Relaxed structures: Ca4P2O

Shear strain was applied to Ca4P2O between [001] and [110]. The strain is the decrease of the right angle between them, in hundredths of a radian. Indices refer to the conventional cell of the ordered crystal (I4/mmm). Only the atoms relaxed in the strained cells.

Ca4P2O (I4/mmm), +1.12% shear strain between [001] and [110], relaxed in PBEsol (VASP):
{"group": "C2/m", "cell": {"a": 6.305, "b": 6.305, "c": 8.065, "beta": 112.37}, "sites": [["Ca", "4e", 0.25, 0.25, 0], ["Ca", "4i", 0.1728, 0, 0.3466], ["O", "2a", 0, 0, 0], ["P", "4i", 0.1338, 0.5, 0.272]]}

Ca4P2O (I4/mmm), +2.25% shear strain between [001] and [110], relaxed in PBEsol (VASP):
{"group": "C2/m", "cell": {"a": 6.306, "b": 6.305, "c": 8.032, "beta": 111.82}, "sites": [["Ca", "4e", 0.25, 0.25, 0], ["Ca", "4i", 0.1723, 0, 0.3467], ["O", "2a", 0, 0, 0], ["P", "4i", 0.1316, 0.5, 0.272]]}

Ca4P2O (I4/mmm), +3.38% shear strain between [001] and [110], relaxed in PBEsol (VASP):
{"group": "C2/m", "cell": {"a": 6.306, "b": 6.305, "c": 7.999, "beta": 111.26}, "sites": [["Ca", "4e", 0.25, 0.25, 0], ["Ca", "4i", 0.1718, 0, 0.3468], ["O", "2a", 0, 0, 0], ["P", "4i", 0.1295, 0.5, 0.2721]]}
